Relaxed structures from a DFT study of C on O's site in BeO (P63mc)

They can include metastable forms and reference structures, such as a clean host or a free molecule. Learned potentials proposed many of the starting structures, and made any amorphous part.

A periodic cell (Be52CO51, charge -1, net moment 1 μB), relaxed in HSE06:
104
Lattice="6.7271 6.991 0 -2.6908 9.3213 0 4.0363 2.3303 8.741" pbc="T T T"
Be 0.012 1.549 0.025
Be 1.333 3.877 0.002
Be 0.004 6.208 0.004
Be 5.38 6.226 0.002
Be 1.35 8.543 0.003
Be 2.694 10.876 0.003
Be 1.342 13.208 0.009
Be 4.033 13.216 0.005
O -1.304 8.481 1.641
O 3.965 8.56 1.647
O 0.07 10.865 1.642
O 5.332 10.945 1.64
O 1.337 3.889 1.65
O 4.026 3.881 1.661
O 0.003 6.203 1.66
O 2.684 6.214 1.657
O 5.363 6.222 1.651
O 1.336 8.54 1.66
C 6.78 8.524 1.746
O 2.699 10.885 1.655
O 4.019 13.232 1.656
Be 2.674 3.086 2.185
Be 1.349 5.433 2.19
Be 4.026 5.432 2.187
Be 0.012 7.743 2.197
Be 2.662 7.765 2.192
Be 5.247 7.775 2.198
Be -1.235 10.023 2.168
Be 1.373 10.096 2.194
Be 4.033 10.109 2.186
Be 6.647 10.21 2.191
Be 2.685 12.438 2.188
Be 5.36 12.465 2.193
Be 4.036 14.791 2.185
Be 6.756 8.533 3.61
O 2.688 3.097 3.838
O 1.351 5.438 3.843
O 4.033 5.43 3.84
O 5.324 7.742 3.832
O 2.685 7.767 3.846
O 1.368 10.094 3.845
O 4.043 10.1 3.839
O 6.721 10.166 3.833
O 2.693 12.43 3.838
O 5.374 12.441 3.844
O 4.038 14.77 3.838
O 8.158 7.718 3.852
O 0.01 7.752 3.85
Be 1.341 3.875 4.382
Be 4.031 3.881 4.372
Be 2.692 6.214 4.374
Be 5.384 6.223 4.382
Be 1.347 8.542 4.38
Be 4.042 8.547 4.39
Be 0.005 10.865 4.391
Be 2.699 10.874 4.375
Be 5.384 10.874 4.391
Be 4.036 13.218 4.373
Be 6.731 13.2 4.378
Be 5.39 15.537 4.394
O 4.039 3.883 6.016
O 2.689 6.218 6.021
O 5.386 6.212 6.024
O 1.345 8.545 6.029
O 4.033 8.546 6.03
O 9.429 8.545 6.032
O 2.696 10.87 6.019
O 5.378 10.879 6.03
O 8.075 10.879 6.025
O 4.043 13.21 6.018
O 6.731 13.204 6.027
O 5.386 15.526 6.038
O 6.731 8.543 6.156
Be 2.698 12.426 6.549
Be 2.688 3.105 6.558
Be 4.041 5.441 6.554
Be 2.696 7.771 6.561
Be 5.419 7.786 6.554
Be 8.043 7.786 6.554
Be 1.345 10.102 6.561
Be 4.044 10.094 6.561
Be 6.729 10.058 6.553
Be 5.386 12.425 6.559
Be 8.075 12.423 6.558
Be 4.037 14.764 6.561
Be 6.726 14.761 6.565
O 6.726 5.435 8.211
O 4.033 5.452 8.183
O 2.685 7.777 8.209
O 5.37 7.758 8.232
O 8.086 7.757 8.234
O 4.045 10.09 8.207
O 6.724 10.111 8.229
O 9.404 10.093 8.19
O 2.721 12.412 8.167
O 5.392 12.428 8.206
O 8.074 12.433 8.207
O 6.728 14.759 8.216
O 8.076 17.094 8.21
Be 6.727 8.542 8.723
Be 2.7 10.877 8.738
Be 8.07 10.875 8.738
Be 4.037 13.199 8.739
Be 9.419 13.208 8.733

A periodic cell (Be52CO51, charge -2), relaxed in HSE06:
104
Lattice="6.7271 6.991 0 -2.6908 9.3213 0 4.0363 2.3303 8.741" pbc="T T T"
Be 1.332 3.884 0.011
Be 0.004 6.213 0.007
Be 5.373 6.219 0.011
Be 1.351 8.544 0.007
Be 4.04 8.539 0.011
Be -1.342 8.554 0.006
Be -0.006 10.868 0.008
Be 2.7 10.871 0.01
Be 5.394 10.876 0.007
Be 1.339 13.203 0.014
Be 4.035 13.216 0.011
Be -0.005 1.552 0.115
O 1.385 3.949 1.643
O 5.333 6.151 1.644
O -1.305 8.478 1.637
O 3.962 8.548 1.644
O 0.083 10.861 1.637
O 5.352 10.955 1.638
O 4.027 3.861 1.661
O 0.006 6.215 1.661
O 2.689 6.224 1.657
O 1.336 8.541 1.661
O 2.713 10.877 1.657
O 4.025 13.223 1.657
C 6.729 8.546 1.779
Be 5.331 7.74 2.143
Be -1.294 10.067 2.143
Be 6.731 10.158 2.144
Be 2.663 3.08 2.18
Be 4.019 5.415 2.186
Be 1.358 5.45 2.189
Be 0.005 7.755 2.196
Be 2.678 7.77 2.188
Be 1.375 10.097 2.191
Be 4.075 10.088 2.179
Be 2.691 12.429 2.186
Be 5.371 12.456 2.191
Be 4.029 14.798 2.178
Be 6.728 8.544 3.511
O 2.685 3.096 3.84
O 4.023 5.42 3.844
O 1.352 5.451 3.848
O 2.678 7.769 3.848
O 1.369 10.095 3.845
O 4.049 10.099 3.839
O 2.694 12.428 3.84
O 5.374 12.45 3.847
O 4.033 14.768 3.838
O 5.304 7.723 3.852
O 8.152 7.72 3.851
O 0.008 7.757 3.852
O 6.727 10.189 3.851
Be 1.332 3.876 4.38
Be 4.025 3.876 4.372
Be 2.691 6.217 4.375
Be 5.377 6.231 4.379
Be 1.346 8.544 4.377
Be 4.052 8.538 4.379
Be -0.012 10.862 4.381
Be 2.704 10.869 4.37
Be 5.399 10.871 4.38
Be 4.036 13.221 4.371
Be 6.73 13.205 4.377
Be 5.38 15.552 4.383
O 4.037 3.881 6.017
O 2.689 6.221 6.024
O 5.384 6.208 6.029
O 1.342 8.546 6.031
O 9.426 8.543 6.029
O 4.029 8.551 6.033
O 2.694 10.872 6.018
O 5.375 10.884 6.033
O 8.078 10.883 6.029
O 4.039 13.209 6.019
O 6.73 13.206 6.03
O 5.383 15.525 6.037
O 6.729 8.546 6.178
Be 2.686 3.103 6.567
Be 4.042 5.439 6.565
Be 2.697 7.773 6.563
Be 5.416 7.787 6.551
Be 8.039 7.787 6.554
Be 1.341 10.105 6.561
Be 4.043 10.097 6.561
Be 6.729 10.062 6.551
Be 2.691 12.429 6.562
Be 5.383 12.425 6.562
Be 8.078 12.422 6.564
Be 4.033 14.764 6.562
Be 6.722 14.762 6.565
O 6.726 5.434 8.21
O 4.034 5.464 8.179
O 8.079 7.748 8.231
O 2.684 7.782 8.207
O 5.366 7.766 8.228
O 4.045 10.094 8.206
O 6.721 10.114 8.228
O 9.389 10.08 8.182
O 2.72 12.412 8.175
O 5.394 12.429 8.206
O 8.078 12.434 8.209
O 6.73 14.756 8.217
O 8.075 17.091 8.207
Be 6.725 8.545 8.722

A periodic cell (Be52CO51, charge +6), relaxed in DD-RSH-CAM:
104
Lattice="6.7271 6.991 0 -2.6908 9.3213 0 4.0363 2.3303 8.741" pbc="T T T"
Be 5.379 6.09 0.013
Be -1.377 8.516 0.049
Be 1.337 8.523 0.045
Be 2.663 10.833 0.045
Be 2.699 6.156 0.05
Be 0.008 10.806 0.052
Be 1.356 13.146 0.059
Be 3.993 13.153 0.088
Be -0.443 4.529 0.77
O -0.051 5.987 1.616
Be 5.316 7.736 1.593
O 4.001 3.827 1.716
O 2.64 6.119 1.714
O 5.365 6.188 1.697
O -1.37 8.524 1.711
O 1.327 8.473 1.701
O 3.98 8.491 1.674
O 0.01 10.814 1.711
O 2.725 10.815 1.702
O 4.027 13.161 1.732
O 1.072 3.686 1.812
O 6.706 8.671 1.811
O 5.581 10.647 1.875
Be 4.011 5.379 2.233
Be 2.653 7.69 2.226
Be 1.369 10.035 2.231
Be 2.676 12.366 2.245
Be 4.007 14.748 2.241
Be 2.774 2.969 2.277
Be 1.33 5.427 2.308
Be -0.018 7.83 2.251
Be -1.263 10.03 2.271
Be 3.968 9.985 2.255
C 6.71 9.969 2.313
Be 5.307 12.585 2.4
O 6.721 9.969 3.71
O 2.683 3.037 3.891
O 1.34 5.398 3.91
O 4.018 5.385 3.921
O -0.031 7.7 3.859
O 2.675 7.711 3.908
O 8.095 7.706 3.891
O 1.353 10.032 3.891
O 4.013 10.036 3.887
O 2.673 12.388 3.897
O 5.364 12.378 3.922
O 4.017 14.705 3.893
Be 4.015 3.783 4.422
Be 1.449 3.896 4.425
Be 2.683 6.179 4.409
Be 1.27 8.492 4.423
Be 2.636 10.871 4.436
Be 5.37 15.464 4.447
Be 5.379 5.781 4.533
Be 7.085 8.631 4.535
Be 0.063 10.798 4.452
Be 5.276 10.86 4.454
Be 4.018 13.121 4.46
Be 6.7 13.176 4.456
Be 3.671 8.694 4.553
O 5.38 6.157 6.046
O 6.71 8.493 6.011
O 5.37 10.822 6.044
O 8.037 10.777 6.021
O 4.011 3.828 6.088
O 1.34 8.495 6.075
O 4.011 8.506 6.059
O 9.407 8.497 6.093
O 2.674 10.83 6.071
O 4.008 13.155 6.076
O 6.679 13.161 6.056
O 5.387 15.481 6.071
O 2.661 6.158 6.203
Be 4.071 5.351 6.501
Be 5.376 7.73 6.531
Be 2.662 7.787 6.545
Be 7.891 12.29 6.522
Be 2.672 3.035 6.586
Be 8.092 7.682 6.632
Be 6.678 10.039 6.611
Be 1.339 10.05 6.622
Be 4.02 10.116 6.607
Be 2.687 12.366 6.611
Be 5.348 12.387 6.616
Be 4.103 14.676 6.599
Be 6.719 14.708 6.624
Be 2.564 6.083 7.87
O 6.742 5.373 8.244
O 4.018 5.459 8.24
O 5.361 7.7 8.226
O 6.692 10.022 8.238
O 4.02 10.092 8.239
O 7.989 12.333 8.153
O 2.734 7.626 8.325
O 8.059 7.707 8.261
O 2.666 12.407 8.273
O 5.367 12.38 8.256
O 6.735 14.705 8.271
O 8.077 17.013 8.271
O 9.421 10.077 8.389
Be 5.459 6.143 8.505
Be 4.064 3.884 8.651
Be 4.104 8.633 8.685
Be 7.974 10.843 8.733

A periodic cell (Be52CO51, charge +5, net moment 1 μB), relaxed in DD-RSH-CAM:
104
Lattice="6.7271 6.991 0 -2.6908 9.3213 0 4.0363 2.3303 8.741" pbc="T T T"
O 1.364 3.867 1.641
O 4.047 3.873 1.633
O 0.015 6.194 1.631
O 2.712 6.212 1.644
O 5.393 6.207 1.626
O -1.329 8.521 1.605
O 1.336 8.545 1.625
O 4.051 8.54 1.649
O 0.034 10.87 1.606
O 2.715 10.87 1.621
O 5.398 10.875 1.632
O 4.041 13.212 1.615
Be 2.637 7.757 2.133
Be -0.99 9.894 2.142
Be 1.408 10.096 2.141
Be 4.034 10.109 2.121
Be 2.702 12.429 2.14
Be 5.366 12.48 2.125
Be 4.044 14.738 2.144
Be 2.733 3.106 2.157
Be 4.029 5.389 2.155
Be 1.384 5.463 2.159
Be 5.094 7.58 2.189
Be 0.028 7.712 2.151
Be 6.743 10.444 2.188
C 6.844 8.482 3.424
O 7.99 7.827 3.689
O 5.673 7.855 3.705
O 6.79 9.81 3.7
O 2.738 3.123 3.829
O 1.351 5.396 3.819
O 4.079 5.476 3.828
O -0.026 7.764 3.811
O 2.647 7.764 3.795
O 1.307 10.102 3.809
O 3.994 10.114 3.801
O 2.697 12.437 3.82
O 5.385 12.438 3.791
O 4.047 14.738 3.812
Be 2.609 10.923 4.343
Be 4.026 13.213 4.338
Be 1.512 3.927 4.417
Be 4.078 3.905 4.354
Be 5.44 6.084 4.412
Be 2.703 6.213 4.353
Be 1.272 8.543 4.353
Be 3.677 8.697 4.382
Be 0.085 10.958 4.398
Be 5.093 11.076 4.371
Be 6.751 13.187 4.359
Be 5.363 15.384 4.411
Be 5.595 9.179 5.33
O 4.176 8.58 5.882
O 5.42 10.719 5.881
O 2.706 6.22 5.992
O 5.415 6.19 6.004
O 1.368 8.537 5.988
O 9.412 8.533 5.984
O 2.699 10.86 5.982
O 8.103 10.866 6.004
O 4.079 13.174 5.983
O 6.746 13.193 5.993
O 5.389 15.529 5.989
O 4.061 3.879 6.051
O 6.695 8.558 6.142
Be 2.692 3.072 6.517
Be 4.043 5.465 6.506
Be 8.086 7.747 6.549
Be 1.343 10.079 6.544
Be 2.75 12.402 6.499
Be 2.616 7.707 6.571
Be 3.981 10.12 6.593
Be 8.088 12.435 6.55
Be 5.426 12.515 6.568
Be 4.073 14.73 6.561
Be 6.743 14.757 6.55
Be 5.454 7.625 6.681
Be 6.872 10.112 6.672
Be 4.06 3.87 8.187
O 4.056 5.424 8.18
O 6.746 5.422 8.183
O 5.389 7.729 8.233
O 2.714 7.759 8.166
O 8.09 7.759 8.185
O 4.054 10.083 8.168
O 6.761 10.11 8.232
O 9.438 10.089 8.18
O 2.715 12.414 8.167
O 5.402 12.41 8.159
O 8.099 12.423 8.188
O 6.742 14.75 8.176
O 8.083 17.082 8.172
Be 5.413 6.178 8.728
Be 4.049 8.527 8.724
Be 6.756 8.527 8.736
Be 9.433 8.518 8.692
Be 2.691 10.85 8.685
Be 5.395 10.874 8.72
Be 8.101 10.891 8.721
Be 4.067 13.205 8.683
Be 6.749 13.208 8.706
Be 9.43 13.198 8.688
Be 5.405 15.528 8.715
Be 8.075 15.53 8.703

A periodic cell (Be52CO51, charge +4), relaxed in DD-RSH-CAM:
104
Lattice="6.7271 6.991 0 -2.6908 9.3213 0 4.0363 2.3303 8.741" pbc="T T T"
Be 5.159 11.012 0.093
C 0.517 2.992 1.171
O 1.466 3.813 1.423
O 0.018 6.197 1.644
O 1.355 8.538 1.641
O -1.328 8.559 1.645
O 0.021 10.855 1.633
O 2.671 10.884 1.64
O 4.055 3.869 1.656
O 2.709 6.21 1.66
O 5.367 6.209 1.663
O 4.062 8.557 1.656
O 5.248 10.943 1.706
O 4.045 13.239 1.654
Be 2.846 3.016 2.226
Be 4.028 5.386 2.169
Be 1.355 5.631 2.24
Be 0.026 7.746 2.177
Be 2.658 7.785 2.179
Be 1.398 10.073 2.179
Be 3.918 10.114 2.221
Be 2.729 12.435 2.178
Be 5.36 12.503 2.232
Be 4.053 14.769 2.189
Be 5.042 7.558 2.306
Be -1.014 9.912 2.306
Be 6.194 10.043 2.508
O 2.707 3.104 3.825
O 1.353 5.431 3.804
O 0.022 7.764 3.818
O 2.707 7.77 3.813
O 5.402 7.779 3.796
O 8.097 7.772 3.811
O 1.355 10.094 3.821
O 4.042 10.096 3.84
O 2.702 12.426 3.84
O 4.069 14.766 3.825
O 4.06 5.423 3.932
O 6.687 10.098 3.905
O 5.393 12.436 3.851
Be 4.063 3.837 4.276
Be 5.476 6.224 4.347
Be 2.656 6.25 4.341
Be 1.351 3.896 4.37
Be 1.356 8.547 4.375
Be 6.763 8.527 4.403
Be 4.018 8.566 4.396
Be 0.034 10.861 4.39
Be 2.692 10.863 4.373
Be 4.061 13.211 4.36
Be 6.726 13.215 4.387
Be 5.42 15.511 4.379
Be 5.338 10.921 4.466
Be 4.062 5.474 5.978
O 2.705 6.223 5.991
O 5.428 6.225 6.001
O 1.379 8.547 6.016
O 4.055 8.542 6.011
O 6.761 8.543 6.006
O 9.437 8.545 6.005
O 2.715 10.863 6
O 8.085 10.883 5.997
O 4.083 13.2 5.989
O 6.764 13.206 6.017
O 5.429 15.538 5.996
O 5.389 10.879 6.052
O 4.064 3.911 6.201
Be 2.711 7.777 6.545
Be 5.408 7.813 6.505
Be 8.102 7.754 6.546
Be 1.372 10.092 6.547
Be 9.344 10.054 6.514
Be 2.826 12.369 6.495
Be 8.089 12.432 6.542
Be 4.125 14.734 6.488
Be 6.774 14.761 6.545
Be 4.053 10.088 6.566
Be 6.738 10.103 6.551
Be 5.431 12.43 6.553
Be 4.083 3.784 7.976
O 6.843 5.418 8.128
O 5.434 7.808 8.148
O 2.761 12.398 8.149
O 2.723 7.754 8.215
O 8.105 7.766 8.206
O 4.057 10.083 8.209
O 6.77 10.109 8.204
O 9.434 10.093 8.179
O 5.416 12.419 8.196
O 8.107 12.433 8.209
O 6.782 14.759 8.205
O 8.097 17.102 8.205
Be 5.674 6.341 8.47
O 4.272 5.32 8.65
Be 9.446 8.538 8.718
Be 4.062 8.551 8.722
Be 6.783 8.582 8.711
Be 2.72 10.86 8.717
Be 5.406 10.866 8.717
Be 8.099 10.884 8.721
Be 4.097 13.177 8.683
Be 6.717 13.211 8.719
Be 5.47 15.535 8.706
Be 8.089 15.572 8.735

A periodic cell (Be52CO51, charge +3, net moment 1 μB), relaxed in DD-RSH-CAM:
104
Lattice="6.7271 6.991 0 -2.6908 9.3213 0 4.0363 2.3303 8.741" pbc="T T T"
O 0.003 2.663 0.016
Be 0.005 6.208 0.021
Be 2.711 6.237 0.001
Be 2.659 10.869 0.006
Be 1.374 13.188 0.008
Be 4.016 13.229 0.006
Be 1.589 4.02 0.133
Be 5.133 11.024 0.135
C 6.716 9.08 1.102
O -1.342 8.553 1.646
O 4.063 8.561 1.642
O -0.031 10.88 1.647
O 4.032 3.881 1.684
O 1.395 3.975 1.712
O 0.005 6.229 1.671
O 2.715 6.242 1.676
O 5.362 6.22 1.667
O 1.343 8.555 1.653
O 2.691 10.879 1.66
O 5.334 10.975 1.707
O 4.024 13.241 1.659
Be 2.703 3.106 2.228
Be 4.02 5.412 2.184
Be 1.367 5.521 2.227
Be 0.02 7.752 2.197
Be 2.661 7.793 2.189
Be 1.381 10.095 2.19
Be 4.02 10.119 2.233
Be 2.704 12.43 2.189
Be 5.356 12.519 2.232
Be 4.036 14.773 2.194
Be 5.131 7.63 2.276
Be -1.093 9.939 2.287
Be 6.721 10.419 2.33
O 0.001 7.775 3.843
O 2.697 7.78 3.83
O 5.383 7.77 3.81
O 8.067 7.766 3.814
O 1.34 10.095 3.826
O 4.039 10.093 3.848
O 4.046 14.764 3.834
O 2.693 3.102 3.867
O 1.342 5.46 3.852
O 6.725 10.131 3.855
O 2.694 12.421 3.854
O 5.383 12.446 3.857
O 4.04 5.417 3.957
Be 4.046 3.818 4.282
Be 1.342 3.911 4.395
Be 5.453 6.232 4.358
Be 2.634 6.259 4.357
Be 1.34 8.548 4.381
Be 4.024 8.561 4.399
Be 6.729 8.561 4.366
Be 2.691 10.848 4.367
Be 0.007 10.854 4.377
Be 5.356 10.896 4.411
Be 4.053 13.213 4.372
Be 6.72 13.221 4.4
Be 5.388 15.515 4.395
Be 4.038 5.449 5.979
O 2.69 6.21 6.019
O 5.394 6.207 6.012
O 1.35 8.529 6.028
O 4.043 8.519 6.031
O 6.721 8.533 6.011
O 9.399 8.502 5.995
O 2.696 10.833 5.997
O 5.369 10.87 6.036
O 8.043 10.877 6.014
O 4.063 13.206 6.009
O 6.737 13.201 6.041
O 5.376 15.518 6.03
O 4.035 3.869 6.192
Be 9.27 10.003 6.485
Be 1.344 10.068 6.546
Be 2.839 12.332 6.482
Be 8.053 7.734 6.557
Be 2.694 7.767 6.562
Be 5.382 7.764 6.559
Be 4.044 10.066 6.564
Be 6.696 10.087 6.555
Be 5.406 12.421 6.563
Be 8.067 12.428 6.56
Be 4.047 14.744 6.56
Be 6.732 14.75 6.564
Be 4.037 3.625 7.866
O 9.353 10.005 8.112
O 2.753 12.332 8.11
O 6.714 5.424 8.232
O 2.692 7.749 8.226
O 5.385 7.741 8.227
O 8.057 7.737 8.221
O 4.042 10.061 8.213
O 6.724 10.094 8.21
O 5.383 12.421 8.216
O 8.089 12.426 8.226
O 6.731 14.749 8.225
O 8.066 17.08 8.205
Be 9.401 8.503 8.722
Be 2.704 10.827 8.722
Be 5.374 10.862 8.735
Be 8.06 10.86 8.717
Be 4.042 13.175 8.72

A periodic cell (Be52CO51, charge +2), relaxed in DD-RSH-CAM:
104
Lattice="6.7271 6.991 0 -2.6908 9.3213 0 4.0363 2.3303 8.741" pbc="T T T"
O -0.002 2.804 0.021
Be 0.006 6.196 0.016
Be 2.676 10.866 0
Be 1.353 13.182 0.003
Be 4.024 13.205 0.003
Be 1.487 3.956 0.125
Be 5.239 10.954 0.126
C 6.723 9.089 1.166
O 5.367 6.216 1.649
O -1.338 8.546 1.639
O 1.345 8.557 1.646
O 4.071 8.566 1.634
O -0.038 10.883 1.636
O 4.037 3.88 1.665
O 1.412 3.999 1.721
O 0.004 6.235 1.666
O 2.711 6.251 1.663
O 2.684 10.878 1.652
O 5.315 10.996 1.72
O 4.024 13.243 1.653
Be 2.698 3.126 2.22
Be 4.018 5.414 2.185
Be 1.367 5.514 2.222
Be 5.164 7.642 2.247
Be 0.02 7.755 2.194
Be 2.67 7.794 2.18
Be 1.374 10.1 2.183
Be 4.025 10.137 2.225
Be 2.699 12.433 2.185
Be 5.356 12.511 2.229
Be 4.034 14.767 2.184
Be -1.129 9.958 2.256
Be 6.721 10.356 2.304
O 2.688 3.101 3.847
O 0 7.781 3.841
O 2.697 7.784 3.825
O 5.387 7.775 3.796
O 8.063 7.769 3.801
O 1.338 10.098 3.821
O 4.038 10.097 3.848
O 2.697 12.423 3.833
O 4.039 14.768 3.827
O 4.04 5.437 3.878
O 1.348 5.471 3.856
O 6.726 10.14 3.871
O 5.381 12.459 3.863
Be 4.043 3.832 4.329
Be 5.426 6.225 4.342
Be 2.661 6.25 4.346
Be 1.349 3.912 4.39
Be 1.342 8.551 4.376
Be 4.027 8.562 4.386
Be 6.729 8.571 4.358
Be 0.005 10.868 4.37
Be 2.69 10.862 4.363
Be 5.367 10.902 4.4
Be 4.04 13.212 4.374
Be 6.724 13.222 4.397
Be 5.38 15.52 4.386
O 4.037 3.858 6.013
O 2.703 6.203 6.02
O 5.38 6.201 6.007
O 1.352 8.527 6.024
O 4.042 8.525 6.023
O 6.719 8.533 6.008
O 9.406 8.511 5.994
O 2.691 10.844 5.996
O 5.373 10.873 6.031
O 8.066 10.875 6.019
O 4.042 13.203 6.015
O 6.737 13.201 6.039
O 5.373 15.52 6.023
Be 4.039 5.415 6.072
Be 2.644 3.06 6.493
Be 8.059 7.745 6.545
Be 1.345 10.076 6.538
Be 6.714 10.091 6.548
Be 2.737 12.379 6.493
Be 2.698 7.762 6.561
Be 5.379 7.761 6.557
Be 4.04 10.08 6.552
Be 5.39 12.422 6.557
Be 8.073 12.42 6.561
Be 4.038 14.74 6.557
Be 6.73 14.749 6.561
O 9.36 9.998 8.121
O 2.747 12.329 8.122
O 6.703 5.419 8.223
O 2.701 7.734 8.222
O 5.376 7.728 8.219
O 8.051 7.73 8.206
O 4.049 10.056 8.205
O 6.725 10.085 8.204
O 5.386 12.419 8.21
O 8.096 12.419 8.223
O 6.726 14.746 8.216
O 8.07 17.068 8.201
Be 4.035 3.538 8.478
Be 6.734 8.547 8.74
Be 9.386 8.48 8.712
Be 2.718 10.809 8.712
Be 5.382 10.862 8.728
Be 8.065 10.855 8.709
Be 4.041 13.176 8.712

A periodic cell (Be52CO51, charge +1, net moment 3 μB), relaxed in DD-RSH-CAM:
104
Lattice="6.7271 6.991 0 -2.6908 9.3213 0 4.0363 2.3303 8.741" pbc="T T T"
O 4.029 3.875 1.649
C 6.729 8.548 1.628
O 1.353 3.91 1.654
O 0.006 6.214 1.651
O 2.694 6.221 1.652
O 5.359 6.2 1.654
O -1.326 8.534 1.654
O 1.341 8.546 1.653
O 4.015 8.539 1.653
O 0.027 10.865 1.654
O 2.708 10.879 1.651
O 5.382 10.908 1.655
O 4.029 13.22 1.651
Be 2.697 3.104 2.194
Be 4.014 5.404 2.187
Be 1.361 5.471 2.187
Be 0.018 7.742 2.189
Be 2.658 7.77 2.186
Be 1.39 10.098 2.186
Be 4.04 10.105 2.192
Be 2.691 12.431 2.187
Be 5.366 12.472 2.187
Be 4.034 14.76 2.192
Be 5.164 7.644 2.272
Be -1.125 9.974 2.275
Be 6.729 10.355 2.272
O 2.69 3.107 3.841
O 1.348 5.444 3.833
O 4.035 5.436 3.837
O 0.004 7.768 3.837
O 2.69 7.773 3.833
O 5.36 7.759 3.843
O 8.093 7.757 3.846
O 1.353 10.098 3.832
O 4.043 10.1 3.836
O 6.728 10.125 3.843
O 2.694 12.43 3.84
O 5.382 12.433 3.834
O 4.036 14.765 3.836
Be 1.359 3.901 4.384
Be 4.04 3.884 4.362
Be 2.688 6.223 4.369
Be 5.384 6.2 4.384
Be 1.346 8.546 4.377
Be 6.727 8.548 4.363
Be 4.019 8.558 4.393
Be 0.021 10.879 4.382
Be 2.695 10.874 4.365
Be 5.367 10.89 4.393
Be 4.041 13.21 4.365
Be 6.728 13.208 4.376
Be 5.384 15.515 4.391
O 4.039 3.886 6.024
O 2.689 6.223 6.012
O 5.387 6.216 6.017
O 1.343 8.549 6.022
O 4.034 8.548 6.027
O 6.731 8.548 6.007
O 9.421 8.543 6.015
O 2.692 10.874 6.01
O 5.378 10.882 6.027
O 8.073 10.882 6.016
O 4.042 13.209 6.01
O 6.731 13.209 6.021
O 5.383 15.533 6.025
Be 2.672 3.097 6.513
Be 4.035 5.465 6.511
Be 5.385 7.774 6.548
Be 6.724 10.102 6.548
Be 2.717 12.417 6.51
Be 2.686 7.775 6.555
Be 8.073 7.764 6.552
Be 1.349 10.097 6.553
Be 4.036 10.1 6.555
Be 5.388 12.436 6.556
Be 8.072 12.436 6.553
Be 4.041 14.758 6.556
Be 6.73 14.759 6.562
O 6.723 5.436 8.21
O 4.037 5.452 8.168
O 2.692 7.771 8.206
O 5.384 7.771 8.2
O 8.071 7.769 8.204
O 4.039 10.101 8.204
O 6.728 10.099 8.199
O 9.409 10.095 8.17
O 2.703 12.424 8.17
O 5.385 12.43 8.207
O 8.08 12.429 8.209
O 6.731 14.761 8.213
O 8.073 17.098 8.209
Be 4.038 3.886 8.413
Be 5.387 6.225 8.727
Be 4.038 8.548 8.733
Be 6.727 8.548 8.733
Be 9.413 8.539 8.726
Be 2.696 10.868 8.727
Be 5.384 10.876 8.734
Be 8.064 10.879 8.727
Be 4.048 13.207 8.728
Be 6.731 13.208 8.736
Be 9.415 13.216 8.729
Be 5.383 15.534 8.733
Be 8.073 15.541 8.737

A periodic cell (Be52CO51, net moment 2 μB), relaxed in DD-RSH-CAM:
104
Lattice="6.7271 6.991 0 -2.6908 9.3213 0 4.0363 2.3303 8.741" pbc="T T T"
Be 4.052 8.545 0.002
Be -0.015 10.87 0.005
Be 2.692 10.874 0.001
Be 1.342 13.204 0
Be 4.033 13.214 0.001
O 1.357 3.921 1.64
O 0.006 6.213 1.648
C 6.732 8.515 1.592
O 5.372 10.917 1.641
O 4.025 3.862 1.652
O 2.696 6.221 1.65
O 5.356 6.175 1.66
O -1.322 8.504 1.661
O 1.349 8.541 1.652
O 4.041 8.529 1.664
O 0 10.849 1.666
O 2.698 10.866 1.652
O 4.028 13.21 1.653
Be 2.679 3.087 2.183
Be 4.02 5.408 2.183
Be 1.358 5.459 2.18
Be 0.016 7.747 2.188
Be 2.687 7.77 2.187
Be 1.36 10.091 2.189
Be 4.049 10.09 2.184
Be 6.727 10.256 2.176
Be 2.689 12.42 2.182
Be 5.37 12.454 2.182
Be 4.033 14.754 2.187
Be 5.317 7.661 2.283
Be -1.28 9.988 2.288
O 2.688 3.099 3.835
O 1.345 5.438 3.829
O 4.031 5.429 3.835
O 0.005 7.759 3.844
O 2.688 7.767 3.838
O 1.353 10.093 3.84
O 4.042 10.096 3.836
O 6.727 10.114 3.824
O 2.691 12.425 3.833
O 5.383 12.432 3.834
O 4.038 14.754 3.84
O 5.352 7.741 3.887
O 8.103 7.736 3.892
Be 6.729 8.537 4.344
Be 1.35 3.886 4.367
Be 4.033 3.879 4.364
Be 2.686 6.215 4.365
Be 5.381 6.195 4.389
Be 1.346 8.542 4.375
Be 4.025 8.546 4.388
Be 0.013 10.87 4.386
Be 2.696 10.872 4.367
Be 5.378 10.878 4.373
Be 4.036 13.203 4.369
Be 6.729 13.202 4.374
Be 5.386 15.513 4.402
O 4.035 3.888 6.011
O 2.681 6.227 6.004
O 5.392 6.218 6.017
O 1.342 8.549 6.024
O 9.425 8.544 6.024
O 4.031 8.551 6.028
O 6.731 8.551 6.01
O 2.692 10.873 6.014
O 5.383 10.877 6.021
O 8.068 10.88 6.01
O 4.042 13.205 6.014
O 6.727 13.205 6.024
O 5.383 15.527 6.039
Be 2.683 3.107 6.535
Be 4.034 5.465 6.512
Be 5.387 7.778 6.548
Be 2.699 12.427 6.534
Be 2.686 7.777 6.555
Be 8.072 7.771 6.554
Be 1.348 10.102 6.56
Be 4.037 10.104 6.559
Be 6.729 10.099 6.553
Be 5.382 12.429 6.56
Be 8.072 12.43 6.552
Be 4.037 14.753 6.561
Be 6.729 14.757 6.564
O 4.034 5.505 8.124
O 6.722 5.437 8.21
O 2.686 7.785 8.203
O 5.388 7.783 8.198
O 8.073 7.769 8.206
O 4.037 10.107 8.207
O 6.734 10.104 8.207
O 9.409 10.104 8.167
O 2.699 12.433 8.167
O 5.381 12.432 8.213
O 8.078 12.433 8.206
O 6.727 14.76 8.212
O 8.072 17.098 8.211
Be 4.035 3.969 8.596
Be 5.38 6.231 8.72
Be 4.039 8.554 8.732
Be 6.732 8.552 8.735
Be 9.419 8.557 8.738
Be 2.688 10.889 8.74
Be 5.386 10.877 8.738
Be 9.418 13.224 8.721
